Relaxed structures from a DFT study of P on O's site in WO3 (P21/c)

They can include metastable forms and reference structures, such as a clean host or a free molecule. Learned potentials proposed many of the starting structures, and made any amorphous part.

A periodic cell (O119PW40, charge +3), relaxed in r2SCAN:
160
Lattice="5.0934 -10.3897 7.7434 -10.3788 -5.1948 -7.7494 5.4774 -10.3897 -7.7316" pbc="T T T"
W -3.641 -14.291 -13.889
O -0.956 -16.643 -11.554
O -6.324 -11.295 -11.568
P -3.653 -15.903 -10.756
O -2.586 -12.688 -10.065
O -5.367 -13.177 -10.015
O -2.575 -18.038 -9.931
W 1.528 -14.156 -9.942
O -0.008 -13.166 -9.921
O 0.048 -18.455 -9.815
O -2.411 -15.544 -9.725
O -4.768 -15.917 -9.556
W -3.797 -13.86 -9.578
O -2.188 -10.162 -9.465
W -1.059 -21.958 -9.389
O -2.217 -20.585 -9.403
W -0.936 -16.985 -9.423
O 0.375 -15.753 -9.415
W -6.404 -11.499 -9.414
W -0.99 -11.522 -9.403
O -4.82 -10.597 -9.433
O 0.528 -10.572 -9.36
O -7.517 -10.105 -9.395
O 1.582 -19.187 -7.796
O 1.493 -13.974 -7.802
O -3.735 -8.781 -7.809
O -1.101 -22.421 -7.693
O -1.181 -17.165 -7.696
O -3.733 -14.016 -7.741
O -6.426 -11.996 -7.73
O -1.146 -11.999 -7.717
O 4.175 -11.951 -7.693
O -6.485 -6.803 -7.709
O -0.053 -20.583 -6.086
W 1.468 -19.578 -6.087
O -0.089 -15.379 -6.056
O 5.2 -15.376 -6.062
W 1.431 -14.388 -6.096
O 2.639 -10.535 -6.057
O -5.343 -10.188 -6.092
O -0.047 -10.183 -6.075
W -3.824 -9.187 -6.105
W 1.453 -9.154 -6.085
O -5.371 -5.001 -6.072
O 2.629 -20.974 -6.024
O -2.685 -15.773 -5.985
O 2.606 -15.767 -6.038
O -2.652 -10.568 -6.04
O -7.961 -5.29 -5.959
W -3.847 -14.403 -5.909
O 5.264 -10.134 -5.94
O -2.325 -18.372 -5.553
O 0.371 -17.98 -5.61
O -2.31 -13.163 -5.555
O 2.959 -13.17 -5.579
O -4.926 -12.771 -5.574
O 0.378 -12.783 -5.587
O 5.63 -12.765 -5.562
O -7.64 -7.948 -5.571
O -4.933 -7.596 -5.626
O 0.369 -7.574 -5.562
O 2.932 -23.546 -5.458
O 0.385 -23.18 -5.47
W -1.167 -22.139 -5.52
O 2.965 -18.367 -5.535
W -1.152 -16.996 -5.528
W 4.12 -16.971 -5.517
W -6.456 -11.753 -5.539
W -1.14 -11.774 -5.537
W 4.099 -11.778 -5.542
O -2.323 -7.974 -5.536
O 2.977 -7.952 -5.525
W -6.444 -6.595 -5.549
W -1.163 -6.583 -5.514
O 1.389 -19.785 -3.922
O -3.878 -14.626 -3.934
O 1.4 -14.635 -3.909
O 6.665 -14.621 -3.913
O -3.885 -9.429 -3.924
O 1.407 -9.389 -3.906
O -3.909 -4.201 -3.912
O 4.157 -21.717 -3.811
O -1.2 -16.586 -3.817
O 4.091 -16.555 -3.812
O -1.155 -11.389 -3.823
O 4.021 -11.396 -3.818
O -6.492 -11.335 -3.835
O -1.195 -6.163 -3.809
W 1.344 -19.374 -2.216
W 6.672 -19.352 -2.21
O -0.195 -18.402 -2.153
O 5.093 -18.406 -2.164
O -2.84 -17.972 -2.192
O 2.485 -17.954 -2.194
O 7.792 -17.948 -2.211
W 1.308 -14.417 -2.178
W -3.94 -14.155 -2.212
W 6.591 -14.227 -2.206
O -5.471 -13.203 -2.22
O -0.165 -13.244 -2.158
O 5.091 -13.217 -2.19
O -2.78 -12.786 -2.215
W -3.778 -9.125 -2.205
W 1.36 -8.945 -2.208
O -0.199 -8.01 -2.158
O -2.784 -7.602 -2.223
O 2.47 -7.521 -2.205
W 1.246 -3.835 -2.206
O -0.229 -2.803 -2.202
O -2.795 -2.379 -2.176
O 2.452 -12.804 -2.13
O -2.356 -10.223 -1.763
O 8.18 -20.54 -1.697
W -1.393 -16.869 -1.687
W 4.046 -16.843 -1.659
O 0.261 -15.854 -1.712
O -4.991 -15.794 -1.715
O 5.563 -15.822 -1.666
O -2.399 -15.368 -1.707
O 2.901 -15.373 -1.703
W -1.13 -11.69 -1.673
W 3.818 -11.703 -1.697
O -4.989 -10.617 -1.687
O 0.308 -10.616 -1.661
O 2.897 -10.148 -1.696
W -1.305 -6.411 -1.664
O 0.255 -5.404 -1.674
O -2.453 -5.01 -1.702
O 1.315 -14.002 -0.051
O 6.585 -13.959 -0.052
O -3.979 -13.915 -0.113
O 1.335 -8.757 -0.057
O 1.269 -3.542 -0.056
O 6.632 -19.112 -0.043
O 3.949 -17.213 0.048
O -1.326 -12.037 0.035
O 3.938 -11.979 0.032
O -1.352 -6.814 0.038
W 1.256 -9.165 1.65
W 1.23 -3.973 1.648
O 2.417 -15.771 1.713
O 7.717 -15.754 1.688
O 5.018 -15.382 1.678
W 1.24 -14.395 1.661
W 6.526 -14.368 1.651
O 2.424 -10.558 1.695
O -0.253 -10.195 1.663
O 5.018 -10.164 1.709
O 2.424 -5.343 1.677
O 2.758 -13.174 2.188
O 0.159 -12.796 2.157
O 5.445 -12.771 2.16
W -1.339 -11.764 2.224
W 3.904 -11.79 2.208
O 2.763 -7.95 2.19
O 0.168 -7.583 2.163
O 6.463 -14.612 3.836
O 1.203 -9.401 3.825
O 3.873 -11.362 3.913
W 3.841 -11.556 6.07

A periodic cell (O47PW16, charge +3), relaxed in HSE06:
64
Lattice="0 -10.3897 0 10.5708 0 0.0118 5.0934 -5.1948 7.7434" pbc="T T T"
O 9.212 -6.666 0.033
W 1.331 -9.146 1.525
O 10.477 -10.207 1.636
W 6.467 -9.044 1.64
O 5.141 -5.038 1.609
W 1.183 -3.86 1.626
O 5.126 -10.229 1.692
O 10.414 -5.066 1.703
O 7.813 -10.444 1.752
O 2.518 -5.267 1.755
W 6.582 -4.038 1.766
O 2.543 -10.434 1.892
O 7.818 -5.315 1.896
O 5.474 -2.436 1.95
O 5.412 -7.566 2.037
O 10.705 -2.39 2.034
O 8.075 -7.915 2.134
O 2.759 -2.708 2.096
W 3.983 -11.797 2.174
W 9.113 -11.676 2.162
O 10.797 -7.683 2.16
W 9.295 -6.618 2.223
W 3.818 -6.494 2.204
O 8.038 -2.705 2.208
O 2.729 -7.914 2.278
O 6.48 -9.294 3.819
O 6.376 -4.142 3.785
O 11.764 -4.119 3.817
O 4.051 -11.563 3.897
O 9.256 -11.343 3.876
O 9.291 -6.281 3.927
O 3.999 -6.105 3.886
P 11.793 -10.699 4.651
O 7.588 -12.772 5.447
O 12.917 -7.49 5.39
W 6.437 -8.916 5.51
W 6.5 -3.849 5.502
W 11.712 -3.791 5.517
O 10.194 -13.191 5.585
O 12.912 -12.807 5.588
O 13.083 -10.332 5.629
O 10.156 -8.026 5.648
O 4.915 -7.932 5.567
O 7.606 -7.551 5.568
O 4.947 -13.228 5.725
O 8.004 -4.941 5.845
O 10.747 -10.719 5.941
W 11.765 -8.686 5.902
W 9 -11.638 6.019
O 5.261 -10.515 5.999
O 7.95 -10.197 5.952
W 9.127 -6.357 6.043
O 10.658 -5.402 6.017
O 13.275 -4.985 5.968
W 14.515 -11.709 6.062
W 14.473 -6.311 6.054
O 5.44 -5.357 6.075
O 6.616 -13.975 7.595
O 6.408 -8.817 7.65
O 11.699 -13.998 7.669
O 8.979 -11.939 7.716
O 11.984 -8.923 7.706
O 14.301 -6.731 7.733
O 8.987 -6.648 7.744

A periodic cell (O47PW16, charge +2, net moment 1 μB), relaxed in HSE06:
64
Lattice="0 -10.3897 0 10.5708 0 0.0118 5.0934 -5.1948 7.7434" pbc="T T T"
O 9.248 -6.691 0.05
O 3.937 -1.494 0.004
W 1.32 -9.136 1.54
W 6.458 -9.027 1.647
O 5.124 -5.019 1.621
W 1.173 -3.839 1.64
O 5.114 -10.212 1.684
O 10.456 -10.188 1.665
O 10.403 -5.045 1.705
W 6.579 -4.03 1.744
O 7.795 -10.459 1.76
O 2.528 -10.449 1.832
O 2.497 -5.285 1.757
O 7.802 -5.327 1.838
O 5.425 -7.553 2.035
O 5.489 -2.422 1.983
O 10.718 -2.368 2.039
O 8.084 -7.926 2.133
O 2.774 -2.72 2.096
W 3.985 -11.791 2.163
W 9.101 -11.666 2.16
O 10.801 -7.665 2.203
W 9.287 -6.609 2.214
W 3.804 -6.483 2.19
O 8.055 -2.723 2.184
O 2.742 -7.932 2.277
O 6.482 -9.304 3.809
O 6.421 -4.162 3.77
O 11.771 -4.112 3.805
O 4.026 -11.524 3.876
O 9.241 -11.359 3.875
O 9.235 -6.233 3.907
O 3.995 -6.108 3.871
P 11.819 -10.712 4.677
O 12.932 -7.506 5.386
O 7.616 -12.772 5.481
W 6.463 -9.008 5.518
O 10.166 -8 5.549
W 6.498 -3.882 5.494
W 11.734 -3.868 5.524
O 10.251 -13.156 5.61
O 12.935 -12.805 5.599
O 13.103 -10.311 5.64
O 4.973 -7.89 5.582
O 7.615 -7.555 5.582
O 4.989 -13.158 5.678
O 10.76 -10.677 5.94
O 7.963 -10.184 5.943
W 11.744 -8.693 5.869
O 13.263 -5 5.944
O 7.997 -4.936 5.917
W 9.007 -11.697 6.023
O 5.25 -10.489 5.988
W 9.067 -6.391 6.039
O 10.627 -5.386 5.973
W 14.49 -11.74 6.066
W 14.486 -6.367 6.054
O 5.396 -5.321 6.078
O 6.557 -13.944 7.613
O 11.715 -14.006 7.677
O 8.991 -11.939 7.736
O 11.926 -8.9 7.69
O 6.416 -8.812 7.666
O 14.305 -6.733 7.745

A periodic cell (O47PW16, charge -1), relaxed in HSE06:
64
Lattice="0 -10.3897 0 10.5708 0 0.0118 5.0934 -5.1948 7.7434" pbc="T T T"
O 3.814 -6.841 0.046
O 9.403 -6.883 0.07
O 4.059 -1.571 0.072
O 9.202 -1.591 0.068
O 6.614 -3.416 0.178
O 2.488 -10.528 1.428
O 10.33 -10.213 1.48
W 1.254 -9.23 1.454
O 5.08 -10.222 1.727
W 6.533 -9.151 1.669
O 2.454 -5.313 1.742
O 7.779 -5.348 1.695
O 5.056 -5.061 1.674
O 10.36 -5.036 1.739
W 1.242 -3.959 1.653
O 7.748 -10.516 1.758
W 6.535 -4.051 1.8
O 2.718 -7.983 2.126
O 8.034 -7.941 2.14
O 5.411 -7.609 2.097
O 2.72 -2.721 2.101
O 10.709 -2.396 2.106
W 3.942 -11.779 2.182
W 9.187 -11.768 2.216
O 10.738 -7.673 2.168
W 3.872 -6.613 2.18
W 9.266 -6.623 2.204
O 8.044 -2.729 2.322
O 5.388 -2.434 2.325
O 6.485 -9.309 3.808
O 6.5 -4.305 3.819
O 11.782 -4.11 3.827
O 3.715 -11.291 3.858
O 9.294 -11.294 3.903
P 11.836 -9.818 3.865
O 3.863 -6.241 3.883
O 9.193 -6.235 3.904
O 7.67 -12.855 5.431
O 4.969 -13.159 5.476
W 6.442 -8.977 5.521
W 6.485 -3.812 5.525
W 11.752 -3.778 5.538
O 10.265 -13.1 5.613
O 12.933 -12.795 5.614
O 4.938 -7.961 5.611
O 7.622 -7.634 5.62
O 10.211 -7.931 5.709
O 12.915 -7.582 5.658
W 11.78 -9.038 5.818
O 5.325 -10.565 5.961
O 7.883 -10.26 5.969
O 5.266 -5.345 6.04
O 10.586 -5.298 6.002
O 7.885 -5.081 6.039
O 13.19 -5.009 6.009
W 9.108 -11.589 6.107
W 14.441 -11.623 6.122
W 9.18 -6.439 6.087
W 14.363 -6.415 6.102
O 10.528 -10.533 6.334
O 13.264 -10.276 6.322
O 6.422 -13.795 7.538
O 11.696 -14.006 7.703
O 6.383 -8.845 7.682

A periodic cell (O47PW16, charge +1), relaxed in HSE06:
64
Lattice="0 -10.3897 0 10.5708 0 0.0118 5.0934 -5.1948 7.7434" pbc="T T T"
O 3.766 -6.86 0.099
O 9.238 -1.509 0.089
O 2.574 -10.49 1.577
O 5.167 -10.277 1.625
W 1.255 -9.055 1.608
W 1.265 -3.998 1.643
W 6.585 -9.192 1.655
O 5.09 -5.062 1.663
O 10.369 -5.046 1.688
O 7.849 -10.497 1.814
O 10.484 -10.215 1.849
O 2.475 -5.344 1.791
O 7.77 -5.332 1.823
W 6.488 -3.96 1.76
O 5.469 -2.442 2.016
W 3.868 -11.739 2.071
O 5.436 -7.633 2.073
O 10.752 -7.608 2.143
O 2.765 -2.759 2.098
O 10.744 -2.419 2.109
O 8.075 -7.934 2.17
W 3.928 -6.624 2.213
W 9.164 -6.521 2.211
W 9.233 -11.801 2.279
O 2.742 -8.001 2.297
O 8.062 -2.75 2.259
O 3.941 -11.444 3.787
O 6.439 -9.327 3.808
O 6.444 -4.219 3.806
O 11.708 -4.134 3.833
O 3.955 -6.224 3.905
O 9.173 -6.16 3.911
O 9.27 -11.425 3.992
P 12.094 -10.363 4.239
O 10.114 -7.983 5.401
O 7.576 -12.865 5.54
O 12.924 -12.835 5.549
W 6.428 -8.999 5.518
W 6.44 -3.842 5.518
W 11.726 -3.812 5.541
O 4.911 -13.184 5.573
O 13.146 -10.306 5.572
O 4.913 -7.963 5.648
O 7.583 -7.596 5.557
O 10.248 -13.119 5.714
O 12.859 -7.574 5.651
W 11.574 -8.842 5.857
W 14.442 -11.691 6.022
O 5.247 -10.532 5.979
O 7.823 -10.279 5.957
W 9.069 -6.379 6.02
O 5.305 -5.352 6.048
O 10.573 -5.369 6.002
O 7.898 -5.02 6.046
O 13.2 -5.033 5.963
W 14.388 -6.415 6.114
W 9.074 -11.606 6.159
O 10.415 -10.464 6.387
O 11.794 -14.041 7.695
O 6.387 -13.945 7.651
O 14.267 -11.868 7.738
O 6.434 -8.86 7.68
O 11.918 -8.894 7.75
O 9.096 -6.845 7.7

A periodic cell (O47PW16, charge +3), relaxed in DD-RSH-CAM:
64
Lattice="0 -10.3897 0 10.5708 0 0.0118 5.0934 -5.1948 7.7434" pbc="T T T"
O 9.224 -6.587 0.024
W 1.343 -9.161 1.525
W 6.465 -9.046 1.641
W 1.18 -3.862 1.628
O 5.185 -10.277 1.75
O 10.534 -10.259 1.673
O 5.202 -5.091 1.663
O 7.869 -10.381 1.804
O 2.572 -5.206 1.804
O 10.472 -5.113 1.758
W 6.593 -4.04 1.778
O 2.593 -10.378 1.943
O 5.412 -2.487 1.898
O 5.357 -7.615 1.986
O 7.873 -5.247 1.967
O 2.709 -2.646 2.033
O 10.65 -2.44 1.979
O 8.028 -7.85 2.067
O 10.747 -7.734 2.1
O 7.983 -2.639 2.148
W 3.98 -11.8 2.168
W 9.11 -11.664 2.155
O 2.678 -7.856 2.215
W 9.298 -6.624 2.218
W 3.813 -6.485 2.199
O 6.479 -9.211 3.827
O 6.361 -4.054 3.787
O 11.761 -4.036 3.823
O 4.035 -11.632 3.885
O 9.267 -11.409 3.867
O 9.298 -6.375 3.92
O 3.997 -6.178 3.881
P 11.789 -10.699 4.661
O 12.952 -7.552 5.443
O 7.625 -12.812 5.5
W 6.44 -8.91 5.517
W 6.495 -3.846 5.5
W 11.718 -3.777 5.519
O 10.231 -13.155 5.633
O 12.944 -12.837 5.643
O 13.057 -10.375 5.629
O 4.955 -7.895 5.623
O 7.642 -7.594 5.631
O 10.191 -7.992 5.718
O 4.991 -13.185 5.78
O 7.951 -4.992 5.763
O 10.724 -10.693 5.908
O 5.227 -10.484 5.939
O 7.928 -10.23 5.893
W 11.769 -8.707 5.933
O 13.23 -5.029 5.907
W 8.997 -11.639 6.015
W 9.121 -6.348 6.037
W 14.458 -6.308 6.046
O 10.612 -5.362 5.957
O 5.385 -5.314 6.023
W 14.522 -11.703 6.063
O 6.634 -14.066 7.593
O 11.691 -14.071 7.677
O 8.977 -11.862 7.707
O 11.979 -9.009 7.718
O 6.403 -8.897 7.657
O 14.293 -6.657 7.725
O 8.99 -6.552 7.736

A periodic cell (O47PW16, charge +1), relaxed in DD-RSH-CAM:
64
Lattice="0 -10.3897 0 10.5708 0 0.0118 5.0934 -5.1948 7.7434" pbc="T T T"
O 6.815 -3.771 0.011
O 3.75 -6.804 0.092
O 9.236 -1.431 0.078
O 2.616 -10.436 1.622
W 1.249 -9.065 1.593
O 5.218 -10.321 1.685
W 6.588 -9.196 1.661
O 5.142 -5.115 1.698
O 10.427 -5.092 1.741
W 1.27 -3.998 1.651
O 2.526 -5.286 1.846
W 6.484 -3.964 1.76
O 7.897 -10.434 1.865
O 10.535 -10.257 1.881
O 7.827 -5.263 1.872
O 5.379 -7.682 2.025
O 2.719 -2.698 2.046
O 5.412 -2.49 1.966
W 3.864 -11.729 2.074
O 8.019 -7.871 2.107
O 10.701 -7.657 2.093
O 10.69 -2.461 2.056
W 3.918 -6.63 2.205
W 9.161 -6.517 2.204
O 8.01 -2.685 2.199
W 9.227 -11.796 2.267
O 2.685 -7.954 2.252
O 3.93 -11.494 3.784
O 6.436 -9.252 3.818
O 6.434 -4.15 3.797
O 11.71 -4.051 3.845
O 3.958 -6.299 3.894
O 9.175 -6.238 3.903
O 9.274 -11.488 3.977
P 12.101 -10.38 4.272
O 10.178 -7.932 5.445
W 6.436 -9 5.524
W 6.436 -3.844 5.509
W 11.732 -3.798 5.548
O 4.959 -13.137 5.609
O 7.614 -12.917 5.581
O 12.967 -12.871 5.614
O 13.13 -10.351 5.578
O 7.641 -7.657 5.613
O 4.971 -7.917 5.704
O 12.91 -7.629 5.705
O 10.293 -13.073 5.761
O 5.215 -10.494 5.938
O 7.784 -10.33 5.903
W 11.587 -8.86 5.877
O 13.153 -5.079 5.908
W 14.456 -11.688 6.032
W 9.068 -6.372 6.015
O 5.249 -5.305 5.988
O 10.521 -5.317 5.956
O 7.842 -5.075 5.978
W 14.378 -6.415 6.108
W 9.063 -11.608 6.154
O 10.36 -10.428 6.349
O 6.38 -14.01 7.643
O 11.785 -14.114 7.705
O 14.291 -11.808 7.738
O 6.438 -8.934 7.692
O 9.099 -6.76 7.698

A periodic cell (O47PW16, charge -1), relaxed in DD-RSH-CAM:
64
Lattice="0 -10.3897 0 10.5708 0 0.0118 5.0934 -5.1948 7.7434" pbc="T T T"
O 3.794 -6.789 0.038
O 9.432 -6.833 0.059
O 4.054 -1.498 0.07
O 9.198 -1.522 0.067
O 6.609 -3.464 0.191
W 1.258 -9.231 1.434
O 2.523 -10.477 1.473
O 10.385 -10.254 1.496
W 6.536 -9.156 1.674
O 7.828 -5.301 1.73
O 5.106 -5.111 1.702
W 1.247 -3.962 1.66
O 7.795 -10.462 1.813
O 5.129 -10.267 1.782
O 2.502 -5.261 1.798
O 10.411 -5.078 1.788
W 6.54 -4.06 1.812
O 5.363 -7.653 2.046
O 2.672 -7.935 2.079
O 7.99 -7.887 2.079
O 10.693 -7.717 2.124
O 2.675 -2.67 2.057
O 10.664 -2.437 2.06
W 3.933 -11.781 2.183
W 9.186 -11.769 2.21
W 3.864 -6.619 2.172
W 9.265 -6.629 2.196
O 8.005 -2.679 2.287
O 5.333 -2.478 2.286
O 6.484 -9.231 3.818
O 6.499 -4.257 3.812
O 11.774 -4.042 3.837
O 3.71 -11.343 3.853
O 9.318 -11.345 3.891
P 11.826 -9.704 3.861
O 3.869 -6.312 3.871
O 9.192 -6.308 3.892
O 5.017 -13.121 5.494
O 7.711 -12.908 5.458
W 6.447 -8.974 5.53
W 6.488 -3.816 5.522
W 11.752 -3.775 5.544
O 10.311 -13.057 5.663
O 12.976 -12.849 5.666
O 4.991 -7.917 5.664
O 7.665 -7.686 5.679
O 12.971 -7.632 5.726
W 11.779 -9.046 5.841
O 10.254 -7.881 5.77
O 5.278 -10.522 5.918
O 7.841 -10.314 5.913
O 5.217 -5.304 5.994
O 10.53 -5.252 5.956
O 7.838 -5.13 5.989
O 13.139 -5.06 5.958
W 9.1 -11.59 6.104
W 14.443 -11.623 6.118
W 9.178 -6.436 6.092
W 14.356 -6.413 6.105
O 10.476 -10.496 6.307
O 13.223 -10.331 6.296
O 6.426 -13.842 7.523
O 11.689 -14.083 7.713
O 6.386 -8.918 7.695

A periodic cell (O47PW16, charge +2, net moment 1 μB), relaxed in DD-RSH-CAM:
64
Lattice="0 -10.3897 0 10.5708 0 0.0118 5.0934 -5.1948 7.7434" pbc="T T T"
O 9.256 -6.611 0.041
W 1.331 -9.152 1.535
W 6.456 -9.034 1.646
W 1.171 -3.846 1.64
O 5.17 -10.261 1.747
O 10.512 -10.24 1.694
O 5.183 -5.071 1.673
O 7.851 -10.397 1.813
O 2.554 -5.225 1.807
O 10.459 -5.095 1.762
W 6.589 -4.031 1.764
O 2.575 -10.397 1.883
O 7.857 -5.26 1.902
O 5.428 -2.471 1.933
O 5.375 -7.601 1.981
O 2.726 -2.662 2.034
O 10.666 -2.419 1.981
O 8.039 -7.866 2.064
O 10.755 -7.716 2.146
O 8.002 -2.659 2.127
W 3.98 -11.793 2.16
W 9.102 -11.654 2.156
O 2.693 -7.879 2.212
W 9.291 -6.616 2.21
W 3.804 -6.477 2.187
O 6.48 -9.22 3.819
O 6.408 -4.073 3.773
O 11.767 -4.03 3.814
O 4.008 -11.595 3.868
O 9.254 -11.425 3.866
O 9.239 -6.324 3.901
O 4 -6.182 3.866
P 11.811 -10.723 4.676
O 12.974 -7.57 5.428
O 7.653 -12.808 5.531
W 6.46 -9.004 5.521
W 6.487 -3.873 5.487
W 11.734 -3.854 5.523
O 13.066 -10.36 5.648
O 10.205 -7.955 5.617
O 5.013 -7.854 5.641
O 7.65 -7.595 5.644
O 5.038 -13.109 5.739
O 10.286 -13.117 5.657
O 12.973 -12.842 5.658
O 7.947 -4.981 5.839
O 10.74 -10.648 5.906
O 5.212 -10.454 5.925
O 7.941 -10.215 5.884
W 11.75 -8.704 5.9
O 10.582 -5.341 5.918
O 13.217 -5.045 5.885
W 9.007 -11.698 6.02
W 9.061 -6.378 6.037
W 14.476 -6.362 6.046
O 5.337 -5.272 6.021
W 14.498 -11.736 6.07
O 6.576 -14.036 7.606
O 11.703 -14.081 7.684
O 8.989 -11.864 7.726
O 11.916 -8.982 7.705
O 6.41 -8.895 7.673
O 14.297 -6.659 7.735
O 9.029 -6.591 7.742
